Relaxed structures from a DFT study of Ni on Zr's site in ZrO2 (Pca21)

They can include metastable forms and reference structures, such as a clean host or a free molecule. Learned potentials proposed many of the starting structures, and made any amorphous part.

A periodic cell (NiO64Zr31, charge -2, atomic moments summing to 1.9 μB), relaxed in r2SCAN:
96
Lattice="10.5722 0 0 5.2861 -10.1442 0 5.2861 0 -10.1948" pbc="T T T"
Zr 18.707 -6.3 -10.193
Ni 10.852 -8.771 -9.928
O 19.909 -9.901 -8.974
O 14.62 -9.954 -8.942
O 11.992 -5.258 -8.91
O 17.274 -5.269 -8.908
O 9.349 -4.855 -8.91
O 14.634 -4.873 -8.907
O 6.696 -0.159 -8.934
O 11.975 -0.196 -8.948
O 16.561 -7.965 -8.368
O 13.924 -7.258 -8.37
O 5.991 -2.867 -8.374
O 11.285 -2.883 -8.371
O 8.622 -2.177 -8.353
O 13.926 -2.163 -8.357
O 8.617 -7.213 -8.312
O 11.281 -7.931 -8.178
Zr 13.038 -8.96 -7.663
Zr 18.362 -8.971 -7.704
Zr 15.699 -6.254 -7.657
Zr 7.752 -3.884 -7.654
Zr 13.058 -3.879 -7.651
Zr 10.398 -1.178 -7.683
Zr 5.125 -1.118 -7.72
Zr 10.396 -6.224 -7.621
O 14.449 -9.958 -6.4
O 9.166 -9.939 -6.396
O 6.49 -5.258 -6.36
O 11.793 -5.247 -6.352
O 14.429 -4.88 -6.36
O 6.514 -0.198 -6.379
O 11.814 -0.197 -6.415
O 9.132 -4.873 -6.349
O 7.24 -7.961 -5.836
O 12.545 -7.978 -5.761
O 15.158 -7.259 -5.83
O 9.881 -7.233 -5.759
O 7.224 -2.89 -5.814
O 12.514 -2.883 -5.814
O 4.589 -2.181 -5.831
O 9.884 -2.185 -5.842
Zr 10.745 -8.957 -5.109
Zr 16.039 -8.975 -5.145
Zr 8.082 -6.268 -5.08
Zr 13.395 -6.258 -5.081
Zr 5.443 -3.883 -5.087
Zr 10.733 -3.874 -5.076
Zr 8.107 -1.188 -5.117
Zr 13.398 -1.176 -5.125
O 14.65 -9.95 -3.87
O 11.99 -0.177 -3.879
O 9.354 -9.965 -3.841
O 12.008 -5.263 -3.814
O 6.735 -5.246 -3.81
O 9.371 -4.9 -3.81
O 14.661 -4.909 -3.799
O 6.717 -0.204 -3.832
O 5.99 -7.955 -3.317
O 11.26 -7.975 -3.26
O 5.99 -2.88 -3.265
O 11.281 -2.891 -3.253
O 3.349 -2.202 -3.289
O 8.652 -2.223 -3.329
O 8.617 -7.267 -3.24
O 13.914 -7.265 -3.25
Zr 13.062 -8.987 -2.557
Zr 10.403 -6.274 -2.551
Zr 7.777 -3.883 -2.553
Zr 5.116 -1.176 -2.564
Zr 7.704 -8.983 -2.517
Zr 5.124 -6.323 -2.476
Zr 13.056 -3.897 -2.539
Zr 10.418 -1.144 -2.526
O 14.322 -10.104 -1.397
O 1.331 -0.331 -1.36
O 9.164 -9.934 -1.284
O 11.794 -5.288 -1.274
O 6.501 -5.243 -1.264
O 3.865 -4.886 -1.26
O 9.136 -4.899 -1.27
O 6.462 -0.187 -1.284
O 7.2 -7.954 -0.724
O 12.506 -7.983 -0.711
O 4.577 -7.263 -0.68
O 9.863 -7.252 -0.709
O 1.96 -2.938 -0.689
O 7.214 -2.873 -0.731
O 4.563 -2.185 -0.734
O 9.869 -2.228 -0.722
Zr 10.722 -8.965 -0.023
Zr 8.063 -6.278 -0.01
Zr 5.443 -3.877 -0.011
Zr 10.745 -3.909 -0.006
Zr 2.763 -1.153 -0.035
Zr 8.108 -1.159 -0.024

A periodic cell (NiO64Zr31), relaxed in r2SCAN:
96
Lattice="10.5722 0 0 5.2861 -10.1442 0 5.2861 0 -10.1948" pbc="T T T"
Zr 18.711 -6.342 -10.158
Zr 13.374 -6.224 -10.165
Ni 11.009 -8.884 -9.958
O 20.069 -9.88 -9.063
O 6.716 -0.063 -8.97
O 14.659 -9.953 -8.925
O 17.31 -5.256 -8.916
O 12.01 -5.235 -8.886
O 9.374 -4.854 -8.885
O 14.648 -4.861 -8.906
O 12.041 -0.152 -8.921
O 11.269 -7.938 -8.35
O 16.58 -7.931 -8.385
O 6.028 -2.835 -8.42
O 11.304 -2.846 -8.41
O 8.619 -2.152 -8.384
O 13.938 -2.125 -8.353
O 8.636 -7.216 -8.308
O 13.939 -7.227 -8.345
Zr 18.369 -8.937 -7.666
Zr 10.432 -1.171 -7.66
Zr 5.138 -1.139 -7.712
Zr 13.101 -8.923 -7.638
Zr 10.413 -6.212 -7.615
Zr 15.719 -6.239 -7.637
Zr 7.77 -3.881 -7.642
Zr 13.061 -3.85 -7.627
O 9.164 -9.948 -6.42
O 14.451 -9.948 -6.387
O 6.496 -5.244 -6.356
O 14.428 -4.875 -6.35
O 6.528 -0.181 -6.413
O 11.806 -0.185 -6.366
O 11.786 -5.224 -6.348
O 9.131 -4.888 -6.347
O 12.497 -7.929 -5.85
O 9.865 -2.199 -5.881
O 7.229 -7.957 -5.835
O 9.866 -7.258 -5.798
O 15.152 -7.27 -5.828
O 7.21 -2.88 -5.834
O 12.498 -2.863 -5.827
O 4.581 -2.177 -5.845
Zr 10.733 -8.97 -5.116
Zr 16.027 -8.969 -5.107
Zr 8.081 -6.266 -5.079
Zr 13.394 -6.246 -5.079
Zr 5.437 -3.871 -5.082
Zr 10.724 -3.862 -5.062
Zr 8.103 -1.19 -5.122
Zr 13.392 -1.176 -5.113
O 14.646 -9.967 -3.868
O 9.341 -9.954 -3.838
O 6.713 -5.267 -3.801
O 12.01 -5.267 -3.814
O 9.367 -4.924 -3.811
O 14.66 -4.914 -3.789
O 6.705 -0.207 -3.846
O 12.004 -0.214 -3.78
O 8.663 -2.249 -3.36
O 5.999 -7.959 -3.298
O 11.255 -7.963 -3.297
O 13.931 -7.282 -3.26
O 6 -2.885 -3.272
O 11.285 -2.897 -3.261
O 3.357 -2.226 -3.314
O 8.595 -7.273 -3.224
Zr 13.035 -8.984 -2.564
Zr 7.778 -3.894 -2.559
Zr 5.1 -1.194 -2.57
Zr 7.71 -8.972 -2.508
Zr 5.143 -6.322 -2.502
Zr 10.408 -6.275 -2.547
Zr 13.057 -3.915 -2.549
Zr 10.374 -1.161 -2.514
O 8.927 -0.03 -1.436
O 9.069 -10.01 -1.281
O 11.786 -5.278 -1.267
O 9.144 -4.898 -1.262
O 6.387 -0.178 -1.268
O 6.517 -5.283 -1.249
O 3.866 -4.992 -1.235
O 1.059 -0.055 -1.211
O 1.92 -2.857 -0.775
O 7.205 -2.884 -0.756
O 4.537 -2.241 -0.755
O 12.493 -7.965 -0.734
O 9.804 -7.292 -0.732
O 9.845 -2.246 -0.737
O 7.21 -8.013 -0.567
O 4.679 -7.42 -0.617
Zr 10.717 -8.957 -0.002
Zr 5.452 -3.896 -0.009
Zr 10.745 -3.905 -0.021
Zr 2.779 -1.194 -0.009
Zr 8.079 -1.188 -0.027

A periodic cell (NiO64Zr31, atomic moments summing to 1.8 μB), relaxed in r2SCAN:
96
Lattice="10.5722 0 0 5.2861 -10.1442 0 5.2861 0 -10.1948" pbc="T T T"
Zr 13.371 -6.254 -10.166
Zr 18.605 -6.271 -10.119
Ni 10.927 -8.861 -9.946
O 20.003 -9.857 -9.048
O 6.688 -0.056 -8.983
O 14.644 -9.948 -8.944
O 12 -5.243 -8.892
O 17.278 -5.235 -8.893
O 9.355 -4.853 -8.902
O 14.64 -4.866 -8.901
O 12.022 -0.161 -8.943
O 16.586 -7.919 -8.405
O 11.288 -2.86 -8.407
O 6.01 -2.828 -8.405
O 8.607 -2.136 -8.368
O 13.928 -2.124 -8.372
O 8.625 -7.197 -8.312
O 13.938 -7.232 -8.344
O 11.281 -7.92 -8.192
Zr 18.365 -8.937 -7.688
Zr 10.42 -1.166 -7.675
Zr 5.131 -1.115 -7.728
Zr 13.071 -8.922 -7.643
Zr 10.406 -6.207 -7.592
Zr 15.703 -6.243 -7.625
Zr 7.77 -3.853 -7.636
Zr 13.06 -3.849 -7.637
O 9.171 -9.929 -6.425
O 14.461 -9.94 -6.401
O 6.492 -5.234 -6.354
O 14.421 -4.87 -6.352
O 6.532 -0.193 -6.414
O 11.814 -0.177 -6.405
O 11.792 -5.228 -6.334
O 9.132 -4.87 -6.343
O 4.583 -2.166 -5.86
O 9.876 -2.189 -5.868
O 12.542 -7.969 -5.764
O 7.228 -7.947 -5.849
O 9.873 -7.232 -5.754
O 15.163 -7.247 -5.807
O 7.216 -2.878 -5.822
O 12.5 -2.86 -5.833
Zr 10.743 -8.961 -5.122
Zr 16.033 -8.97 -5.129
Zr 8.085 -6.268 -5.081
Zr 13.384 -6.249 -5.073
Zr 5.435 -3.851 -5.102
Zr 10.731 -3.859 -5.057
Zr 8.112 -1.179 -5.132
Zr 13.394 -1.167 -5.133
O 14.644 -9.957 -3.876
O 6.7 -0.217 -3.854
O 11.994 -0.187 -3.854
O 9.341 -9.958 -3.847
O 6.709 -5.264 -3.802
O 12.014 -5.267 -3.791
O 9.361 -4.912 -3.806
O 14.657 -4.893 -3.803
O 8.664 -2.244 -3.354
O 5.994 -7.965 -3.288
O 11.257 -7.974 -3.269
O 5.995 -2.892 -3.272
O 3.351 -2.22 -3.315
O 8.589 -7.272 -3.216
O 13.95 -7.273 -3.219
O 11.294 -2.9 -3.247
Zr 13.044 -8.999 -2.593
Zr 5.159 -6.27 -2.597
Zr 7.782 -3.879 -2.557
Zr 5.103 -1.19 -2.579
Zr 7.71 -9.007 -2.517
Zr 10.391 -6.283 -2.549
Zr 13.059 -3.905 -2.523
Zr 10.407 -1.15 -2.533
O 14.28 -10.125 -1.425
O 9.136 -9.976 -1.286
O 9.119 -4.906 -1.257
O 1.245 -0.262 -1.303
O 6.435 -0.185 -1.284
O 6.478 -5.324 -1.239
O 11.76 -5.29 -1.248
O 3.866 -5.066 -1.241
O 4.533 -2.245 -0.772
O 12.558 -7.961 -0.73
O 9.824 -7.29 -0.719
O 1.958 -2.936 -0.71
O 7.206 -2.892 -0.749
O 9.852 -2.231 -0.746
O 7.173 -8.027 -0.589
O 4.682 -7.548 -0.576
Zr 10.727 -8.974 -0.017
Zr 5.443 -3.892 -0.007
Zr 10.723 -3.888 -0.013
Zr 2.767 -1.173 -0.044
Zr 8.092 -1.172 -0.05

A periodic cell (NiO64Zr31, atomic moments summing to 3.7 μB), relaxed in r2SCAN:
96
Lattice="10.5722 0 0 5.2861 -10.1442 0 5.2861 0 -10.1948" pbc="T T T"
Zr 16.009 -8.966 -10.192
Zr 13.362 -6.254 -10.185
Zr 16.002 -3.883 -10.189
Ni 10.854 -8.999 -10.051
Zr 18.621 -6.241 -10.131
O 19.96 -9.928 -8.994
O 14.647 -9.954 -8.934
O 12.005 -5.254 -8.903
O 17.288 -5.245 -8.901
O 9.366 -4.883 -8.914
O 14.649 -4.88 -8.901
O 6.709 -0.181 -8.906
O 12.002 -0.18 -8.918
O 11.288 -7.966 -8.369
O 16.588 -7.933 -8.398
O 13.934 -7.262 -8.367
O 6.003 -2.868 -8.372
O 11.29 -2.872 -8.388
O 8.639 -2.173 -8.37
O 13.933 -2.176 -8.369
O 8.635 -7.221 -8.32
Zr 13.05 -8.954 -7.655
Zr 18.374 -8.957 -7.681
Zr 10.422 -1.178 -7.654
Zr 5.124 -1.146 -7.691
Zr 10.424 -6.259 -7.635
Zr 15.697 -6.254 -7.633
Zr 7.774 -3.865 -7.631
Zr 13.059 -3.87 -7.637
O 9.162 -9.944 -6.394
O 14.448 -9.948 -6.389
O 6.498 -5.247 -6.362
O 9.147 -4.883 -6.362
O 14.425 -4.881 -6.359
O 6.514 -0.188 -6.37
O 11.81 -0.19 -6.366
O 11.789 -5.25 -6.35
O 7.229 -7.953 -5.848
O 12.513 -7.949 -5.821
O 9.876 -7.255 -5.804
O 15.153 -7.255 -5.819
O 7.224 -2.879 -5.817
O 12.504 -2.872 -5.819
O 4.575 -2.174 -5.832
O 9.866 -2.191 -5.846
Zr 10.736 -8.967 -5.1
Zr 16.033 -8.96 -5.12
Zr 8.092 -6.265 -5.104
Zr 13.374 -6.25 -5.092
Zr 5.442 -3.861 -5.107
Zr 10.733 -3.87 -5.078
Zr 8.103 -1.171 -5.112
Zr 13.384 -1.174 -5.103
O 14.646 -9.949 -3.853
O 9.354 -9.961 -3.832
O 6.708 -5.26 -3.814
O 12.008 -5.259 -3.801
O 9.355 -4.891 -3.818
O 14.653 -4.88 -3.814
O 6.712 -0.197 -3.825
O 11.994 -0.193 -3.784
O 11.281 -7.951 -3.268
O 6.008 -7.935 -3.33
O 8.63 -7.264 -3.265
O 13.949 -7.263 -3.257
O 5.994 -2.88 -3.276
O 3.348 -2.204 -3.287
O 8.656 -2.21 -3.311
O 11.284 -2.886 -3.25
Zr 13.062 -8.972 -2.569
Zr 10.399 -6.258 -2.556
Zr 5.156 -6.248 -2.605
Zr 7.771 -3.871 -2.555
Zr 5.108 -1.183 -2.56
Zr 7.725 -8.94 -2.52
Zr 13.048 -3.89 -2.535
Zr 10.398 -1.149 -2.518
O 14.317 -10.085 -1.372
O 9.108 -9.974 -1.276
O 6.466 -5.272 -1.257
O 3.855 -5.014 -1.261
O 9.12 -4.897 -1.265
O 6.444 -0.164 -1.266
O 11.764 -5.267 -1.248
O 1.175 -0.133 -1.2
O 4.547 -2.226 -0.755
O 12.605 -7.956 -0.714
O 7.186 -7.909 -0.736
O 4.667 -7.52 -0.669
O 9.864 -7.281 -0.732
O 1.939 -2.891 -0.724
O 7.21 -2.88 -0.742
O 9.856 -2.217 -0.73
Zr 5.447 -3.882 -0.003
Zr 2.78 -1.176 -0.005
Zr 8.092 -1.166 -0.013

A periodic cell (NiO64Zr31, charge +2), relaxed in r2SCAN:
96
Lattice="10.5722 0 0 5.2861 -10.1442 0 5.2861 0 -10.1948" pbc="T T T"
Zr 16.019 -8.939 -10.191
Zr 13.424 -6.104 -10.157
Zr 18.52 -6.205 -10.106
Ni 11.072 -9.136 -9.816
O 20.142 -9.979 -9.055
O 14.702 -9.957 -8.924
O 11.965 -5.268 -8.89
O 17.25 -5.212 -8.883
O 9.329 -4.857 -8.904
O 14.607 -4.851 -8.912
O 6.789 -0.181 -8.869
O 12.083 -0.115 -8.909
O 8.694 -7.268 -8.457
O 16.605 -7.866 -8.433
O 13.915 -7.254 -8.413
O 6.006 -2.858 -8.381
O 11.289 -2.856 -8.431
O 8.631 -2.15 -8.375
O 11.25 -8.08 -8.271
O 13.922 -2.136 -8.338
Zr 18.374 -8.911 -7.652
Zr 13.131 -8.926 -7.577
Zr 10.393 -6.245 -7.633
Zr 15.681 -6.239 -7.615
Zr 7.778 -3.845 -7.616
Zr 13.023 -3.84 -7.618
Zr 5.145 -1.19 -7.638
Zr 10.445 -1.178 -7.648
O 9.149 -9.953 -6.419
O 14.461 -9.964 -6.37
O 6.485 -5.245 -6.361
O 9.131 -4.91 -6.367
O 14.407 -4.875 -6.359
O 6.532 -0.187 -6.36
O 11.797 -0.178 -6.357
O 11.763 -5.238 -6.344
O 7.201 -7.935 -5.885
O 15.116 -7.277 -5.854
O 9.847 -2.215 -5.877
O 12.493 -7.927 -5.828
O 9.831 -7.279 -5.846
O 7.205 -2.874 -5.822
O 12.477 -2.864 -5.829
O 4.558 -2.17 -5.812
Zr 10.729 -8.966 -5.121
Zr 16.014 -8.962 -5.111
Zr 8.076 -6.265 -5.104
Zr 13.358 -6.23 -5.076
Zr 5.436 -3.859 -5.109
Zr 10.711 -3.866 -5.055
Zr 8.099 -1.18 -5.1
Zr 13.367 -1.179 -5.117
O 14.64 -9.952 -3.856
O 9.315 -9.941 -3.84
O 11.999 -5.261 -3.789
O 6.692 -5.247 -3.83
O 9.341 -4.922 -3.818
O 14.637 -4.865 -3.817
O 6.687 -0.203 -3.821
O 11.982 -0.209 -3.778
O 6.042 -7.932 -3.344
O 11.26 -7.942 -3.303
O 8.599 -7.281 -3.26
O 13.986 -7.277 -3.259
O 5.991 -2.879 -3.274
O 3.333 -2.199 -3.287
O 8.669 -2.226 -3.335
O 11.283 -2.891 -3.238
Zr 5.177 -6.23 -2.656
Zr 7.745 -9.005 -2.601
Zr 13.037 -8.972 -2.574
Zr 10.384 -6.271 -2.557
Zr 7.768 -3.862 -2.567
Zr 5.104 -1.185 -2.573
Zr 13.039 -3.891 -2.537
Zr 10.365 -1.139 -2.498
O 14.234 -10.121 -1.406
O 9.054 -9.956 -1.268
O 6.527 -5.291 -1.277
O 9.156 -4.845 -1.268
O 6.386 -0.164 -1.251
O 11.737 -5.267 -1.238
O 3.879 -5.145 -1.246
O 1.128 -0.112 -1.145
O 12.564 -7.917 -0.754
O 9.699 -7.315 -0.757
O 4.532 -2.265 -0.783
O 5.388 -7.637 -0.683
O 1.945 -2.908 -0.722
O 7.206 -2.892 -0.742
O 9.848 -2.205 -0.73
O 6.84 -7.853 -0.616
Zr 5.441 -3.915 -0.015
Zr 10.72 -3.844 -0.012
Zr 2.83 -1.218 -0.013
Zr 8.079 -1.182 -0.026

A periodic cell (NiO64Zr31, charge -4), relaxed in r2SCAN:
96
Lattice="10.5722 0 0 5.2861 -10.1442 0 5.2861 0 -10.1948" pbc="T T T"
Zr 13.306 -6.324 -10.114
Ni 11.385 -7.942 -9.752
O 14.588 -9.953 -8.98
O 11.917 -0.212 -8.976
O 19.789 -9.998 -8.909
O 17.268 -5.285 -8.916
O 11.984 -5.194 -8.87
O 9.331 -4.861 -8.932
O 14.633 -4.896 -8.905
O 6.721 -0.358 -8.847
O 16.536 -7.989 -8.364
O 11.284 -2.868 -8.354
O 8.653 -2.224 -8.373
O 13.932 -2.233 -8.384
O 8.588 -7.204 -8.32
O 13.914 -7.226 -8.269
O 5.964 -2.925 -8.346
O 11.137 -8.075 -7.923
Zr 12.959 -8.975 -7.707
Zr 18.365 -8.991 -7.739
Zr 15.706 -6.263 -7.658
Zr 7.738 -3.888 -7.673
Zr 10.371 -1.173 -7.71
Zr 5.114 -1.111 -7.739
Zr 10.389 -6.242 -7.63
Zr 13.066 -3.884 -7.635
O 11.83 -0.22 -6.455
O 14.444 -9.97 -6.434
O 9.172 -9.932 -6.38
O 6.495 -5.267 -6.353
O 9.14 -4.872 -6.368
O 14.442 -4.877 -6.352
O 11.794 -5.271 -6.334
O 6.504 -0.217 -6.34
O 7.248 -7.975 -5.863
O 15.17 -7.249 -5.823
O 7.23 -2.893 -5.818
O 12.515 -2.898 -5.793
O 4.579 -2.196 -5.835
O 9.883 -2.185 -5.837
O 12.569 -8.005 -5.688
O 9.883 -7.203 -5.732
Zr 16.029 -8.987 -5.2
Zr 10.752 -8.939 -5.123
Zr 8.084 -6.279 -5.094
Zr 13.404 -6.265 -5.076
Zr 5.448 -3.887 -5.086
Zr 10.731 -3.88 -5.075
Zr 8.1 -1.177 -5.122
Zr 13.402 -1.18 -5.139
O 9.357 -9.978 -3.86
O 14.646 -9.943 -3.89
O 11.961 -0.198 -3.929
O 12.007 -5.264 -3.803
O 6.756 -5.236 -3.8
O 9.37 -4.895 -3.814
O 14.675 -4.913 -3.799
O 6.715 -0.197 -3.82
O 5.977 -7.948 -3.435
O 8.655 -7.286 -3.316
O 5.98 -2.864 -3.278
O 3.336 -2.197 -3.289
O 8.639 -2.223 -3.333
O 11.251 -7.975 -3.23
O 13.913 -7.253 -3.243
O 11.263 -2.891 -3.245
Zr 7.691 -8.992 -2.606
Zr 13.065 -8.975 -2.559
Zr 5.113 -1.164 -2.566
Zr 5.158 -6.344 -2.467
Zr 10.377 -6.271 -2.536
Zr 7.772 -3.876 -2.526
Zr 13.048 -3.892 -2.533
Zr 10.406 -1.131 -2.518
O 14.304 -10.116 -1.42
O 1.365 -0.339 -1.413
O 9.155 -9.889 -1.31
O 11.788 -5.292 -1.272
O 6.462 -5.177 -1.251
O 9.125 -4.887 -1.272
O 3.856 -4.831 -1.266
O 6.45 -0.173 -1.295
O 7.18 -7.773 -1.086
O 12.5 -7.987 -0.704
O 4.545 -7.214 -0.747
O 9.847 -7.24 -0.678
O 1.941 -2.939 -0.677
O 7.199 -2.841 -0.732
O 9.872 -2.224 -0.723
O 4.553 -2.148 -0.736
Zr 2.728 -1.125 -0.052
Zr 10.704 -8.966 -0.039
Zr 13.438 -6.295 -0.023
Zr 10.725 -3.918 0
Zr 5.425 -3.844 -0.005
Zr 8.114 -1.134 -0.019

A periodic cell (NiO64Zr31, charge -3, atomic moments summing to 1 μB), relaxed in r2SCAN:
96
Lattice="10.5722 0 0 5.2861 -10.1442 0 5.2861 0 -10.1948" pbc="T T T"
Zr 16.025 -3.909 -10.188
Ni 10.907 -7.99 -9.805
O 14.62 -9.973 -8.941
O 19.819 -9.99 -8.911
O 17.278 -5.295 -8.917
O 12.006 -5.244 -8.892
O 9.341 -4.876 -8.94
O 14.643 -4.912 -8.916
O 11.94 -0.222 -8.95
O 6.764 -0.299 -8.833
O 16.555 -7.988 -8.364
O 8.633 -7.25 -8.366
O 13.895 -7.291 -8.381
O 5.982 -2.911 -8.351
O 11.293 -2.894 -8.367
O 8.666 -2.232 -8.363
O 13.947 -2.237 -8.386
O 11.254 -8.054 -7.948
Zr 18.37 -9.004 -7.722
Zr 15.697 -6.28 -7.667
Zr 7.75 -3.898 -7.67
Zr 10.396 -1.198 -7.687
Zr 5.129 -1.106 -7.732
Zr 13.033 -9.017 -7.644
Zr 10.401 -6.247 -7.63
Zr 13.072 -3.886 -7.644
O 14.457 -9.985 -6.393
O 9.177 -9.938 -6.371
O 6.492 -5.276 -6.37
O 9.141 -4.893 -6.373
O 14.441 -4.893 -6.378
O 11.825 -0.214 -6.419
O 11.796 -5.267 -6.345
O 6.515 -0.236 -6.322
O 7.248 -7.968 -5.856
O 15.162 -7.267 -5.846
O 7.24 -2.905 -5.816
O 12.52 -2.893 -5.804
O 4.58 -2.192 -5.841
O 9.886 -2.198 -5.832
O 12.581 -8.022 -5.691
O 9.882 -7.224 -5.735
Zr 16.047 -8.979 -5.154
Zr 10.759 -8.953 -5.11
Zr 8.085 -6.286 -5.086
Zr 13.382 -6.264 -5.1
Zr 5.452 -3.877 -5.116
Zr 10.736 -3.883 -5.075
Zr 8.104 -1.193 -5.094
Zr 13.405 -1.174 -5.118
O 14.665 -9.946 -3.865
O 11.993 -0.166 -3.886
O 9.364 -9.968 -3.831
O 12.003 -5.26 -3.811
O 6.733 -5.235 -3.822
O 9.364 -4.897 -3.817
O 14.647 -4.883 -3.835
O 6.734 -0.193 -3.797
O 6.004 -7.931 -3.367
O 8.626 -7.27 -3.255
O 13.904 -7.247 -3.303
O 5.985 -2.868 -3.285
O 11.273 -2.882 -3.254
O 3.345 -2.188 -3.282
O 8.651 -2.229 -3.322
O 11.259 -7.974 -3.241
Zr 5.111 -6.284 -2.557
Zr 5.126 -1.164 -2.552
Zr 7.692 -8.98 -2.514
Zr 13.083 -8.959 -2.537
Zr 10.393 -6.278 -2.55
Zr 7.768 -3.877 -2.548
Zr 13.041 -3.877 -2.544
Zr 10.419 -1.132 -2.497
O 14.301 -10.131 -1.403
O 1.37 -0.362 -1.38
O 9.166 -9.909 -1.278
O 11.791 -5.286 -1.275
O 6.475 -5.24 -1.269
O 9.129 -4.886 -1.274
O 3.862 -4.843 -1.287
O 6.455 -0.174 -1.272
O 4.464 -7.274 -0.9
O 7.203 -7.901 -0.787
O 12.485 -7.973 -0.707
O 9.865 -7.24 -0.707
O 1.957 -2.949 -0.672
O 7.206 -2.871 -0.739
O 4.566 -2.172 -0.732
O 9.878 -2.231 -0.717
Zr 10.709 -8.965 -0.023
Zr 8.057 -6.27 -0.006
Zr 13.419 -6.277 -0.037
Zr 5.435 -3.867 -0.015
Zr 8.113 -1.152 -0.01
Zr 2.75 -1.146 -0.029

A periodic cell (NiO64Zr31, charge -1, atomic moments summing to 1 μB), relaxed in r2SCAN:
96
Lattice="10.5722 0 0 5.2861 -10.1442 0 5.2861 0 -10.1948" pbc="T T T"
Zr 13.349 -6.267 -10.176
Zr 18.693 -6.319 -10.155
Ni 10.872 -8.773 -9.907
O 19.979 -9.824 -9.028
O 12.006 -0.17 -8.95
O 6.654 -0.041 -9.016
O 14.627 -9.949 -8.941
O 17.285 -5.257 -8.899
O 12.001 -5.236 -8.893
O 14.636 -4.863 -8.901
O 9.352 -4.832 -8.892
O 16.567 -7.94 -8.381
O 11.288 -2.859 -8.392
O 6.003 -2.831 -8.398
O 13.926 -2.115 -8.363
O 8.617 -7.193 -8.285
O 13.93 -7.234 -8.346
O 8.599 -2.137 -8.35
O 11.289 -7.905 -8.163
Zr 13.064 -8.933 -7.657
Zr 18.356 -8.943 -7.691
Zr 10.409 -1.166 -7.678
Zr 5.13 -1.104 -7.737
Zr 10.395 -6.195 -7.6
Zr 15.707 -6.24 -7.637
Zr 7.757 -3.867 -7.644
Zr 13.062 -3.852 -7.639
O 9.171 -9.931 -6.418
O 14.456 -9.942 -6.399
O 6.531 -0.194 -6.42
O 11.813 -0.18 -6.416
O 6.488 -5.239 -6.349
O 11.792 -5.228 -6.339
O 9.127 -4.866 -6.334
O 14.423 -4.87 -6.349
O 4.59 -2.173 -5.856
O 9.883 -2.184 -5.856
O 7.233 -7.951 -5.835
O 12.547 -7.971 -5.76
O 15.166 -7.249 -5.814
O 7.217 -2.882 -5.814
O 12.505 -2.865 -5.826
O 9.878 -7.227 -5.745
Zr 10.75 -8.956 -5.123
Zr 16.033 -8.973 -5.134
Zr 8.08 -6.267 -5.067
Zr 13.397 -6.25 -5.068
Zr 5.436 -3.867 -5.083
Zr 10.732 -3.865 -5.059
Zr 8.112 -1.186 -5.129
Zr 13.402 -1.171 -5.136
O 14.646 -9.958 -3.875
O 6.709 -0.209 -3.852
O 11.995 -0.176 -3.884
O 9.347 -9.963 -3.848
O 6.72 -5.267 -3.79
O 12.016 -5.264 -3.802
O 9.371 -4.914 -3.799
O 14.671 -4.916 -3.783
O 5.987 -7.979 -3.278
O 11.256 -7.979 -3.266
O 5.999 -2.886 -3.265
O 3.357 -2.219 -3.313
O 8.662 -2.243 -3.349
O 8.596 -7.276 -3.211
O 13.931 -7.27 -3.228
O 11.296 -2.898 -3.247
Zr 13.057 -8.992 -2.571
Zr 5.113 -1.183 -2.578
Zr 7.705 -9.016 -2.518
Zr 5.146 -6.322 -2.489
Zr 10.397 -6.285 -2.541
Zr 7.783 -3.889 -2.549
Zr 13.066 -3.909 -2.526
Zr 10.411 -1.155 -2.534
O 14.313 -10.114 -1.413
O 1.347 -0.369 -1.378
O 9.166 -9.946 -1.284
O 11.778 -5.3 -1.26
O 9.129 -4.906 -1.254
O 6.458 -0.194 -1.29
O 6.506 -5.27 -1.244
O 3.869 -4.974 -1.242
O 4.549 -2.215 -0.757
O 12.5 -7.974 -0.724
O 9.809 -7.28 -0.708
O 1.975 -2.958 -0.686
O 7.213 -2.874 -0.741
O 9.866 -2.232 -0.735
O 7.129 -8.021 -0.609
O 4.631 -7.347 -0.573
Zr 10.727 -8.97 -0.024
Zr 5.447 -3.888 -0.004
Zr 10.746 -3.907 -0.01
Zr 2.776 -1.168 -0.048
Zr 8.102 -1.164 -0.045
